Crystal record: TlCdInBr6 (P312)

The starting structure is a calculated one from the Alexandria database (agm005084326).

Our DFT code relaxed the cell in HSE06, with our DFT code's soft PAW datasets, plane waves to 420 eV, Gaussian smearing of 0.02 eV, and energies, forces and stresses corrected to twice the k-points along each axis by r2SCAN's change. A copy was also relaxed with r2SCAN (our DFT code) and the machine-learned potential MACE-MPA-0.

Computing times, on virtual CPUs of a shared AMD EPYC server
Method | k-points | One run
HSE06 (our DFT code) | 3×3×3 | 44 s on 2 CPUs
r2SCAN (our DFT code) | 4×4×3 | 36 s on 1 CPU
r2SCAN+rVV10 (VASP) | 4×4×3 | not given
DD-r2SCANH (VASP) | 2×2×2 | not given
MACE-MPA-0 | n/a | under 1 s on 1 CPU
One run is the wall time to compute the 9-atom cell from scratch, at fixed geometry with those k-points, plus any analysis of its bands, orbitals and charges, which differs between methods. One run of DD-r2SCANH (VASP) leaves out the run for its permittivity. Semilocal runs correct the energies, forces and stresses of HSE06 (our DFT code) for a coarse k-mesh, and a single run's time leaves them out.

Spin-orbit coupling is left out of the properties listed below, though the crystal holds Tl. The formation energy's elemental references include the Br2 molecule.

Property | Method and value
Band gap (eV) | HSE06 gives 3.46, r2SCAN gives 2.75
Formation energy (eV/atom) | HSE06 gives −1.034, r2SCAN gives −1.144, MACE-MPA-0 gives −1.035
Volume per atom (Å³) | HSE06 gives 35.96, r2SCAN gives 34.99, MACE-MPA-0 gives 37.19
Bulk modulus (GPa) | MACE-MPA-0 gives 14
Harmonic-mean electron mass (m_e) | r2SCAN gives 0.928
Harmonic-mean hole mass (m_e) | r2SCAN gives 0.76

In HSE06 the gap is nearly direct. Local-orbital LDA in the program SIESTA disagrees on the volume per atom, giving 30.47 Å³. The hybrid DD-r2SCANH in the program VASP disagrees on the band gap, giving 4.66 eV.

At 0 K, HSE06 finds no imaginary vibration at the zone centre, though PBEsol in our DFT code finds a vibration that is very soft or unstable.

Trigonal, P312 (No. 149), with a = 7.103 Å, c = 7.407 Å
Br 6l (0.6366, 0.0100, 0.289)
Cd 1d (1/3, 2/3, 1/2)
In 1f (2/3, 1/3, 1/2)
Tl 1a (0, 0, 0)